Ti4CrCu3 (P4/mmm)

This crystal was derived from Ti4CrNi3 (P4/mmm) by replacing Ni by Cu.

GPAW relaxed the cell in PBEsol, with GPAW's PBE PAW data sets, plane waves to 600 eV, Gaussian smearing of 0.1 eV. That geometry also served for r2SCAN (VASP) and MVS (VASP). A copy was also relaxed with the machine-learned potential PET-OMat-S.

Computing times, on virtual CPUs of a shared Intel Xeon server
Method | k-points | One run
PBEsol (GPAW) | 13×13×3 | 4 min on 8 CPUs
r2SCAN (VASP) | 13×13×3 | not given
MVS (VASP) | 13×13×3 | not given
PET-OMat-S | n/a | under 1 s on 1 CPU
One run is the wall time to compute the 8-atom cell from scratch, at fixed geometry with those k-points, plus any analysis of its bands, orbitals and charges, which differs between methods.

MVS is the meta-GGA “made very simple”, a forerunner of SCAN. The density of states is a broadened average over interpolated bands, and can be 20% or more from the value at the Fermi level itself. The spins were started parallel, and another order may lie lower.

Tetragonal, P4/mmm (No. 123), with a = 3.012 Å, c = 12.252 Å
Ti 2g (0, 0, 0.1158), 2g (0, 0, 0.3732)
Cr 1c (1/2, 1/2, 0)
Cu 1d (1/2, 1/2, 1/2), 2h (1/2, 1/2, 0.2454)

At 0 K, PET-OMat-S finds it unstable, with imaginary vibration in a supercell of 32 atoms (down to 46i cm⁻¹).

Property | Method and value
Formation energy (eV/atom) | PET-OMat-S gives −0.059
Spin moment per atom (μB) | PBEsol gives 0.20, r2SCAN gives 0.33, MVS gives 0.33
Volume per atom (Å³) | PBEsol gives 13.89, PET-OMat-S gives 14.41
Bulk modulus (GPa) | PET-OMat-S gives 126
Density of states at E_F (states/eV per atom) | PBEsol gives 1.09, r2SCAN gives 0.87, MVS gives 0.91

It has no band gap in PBEsol.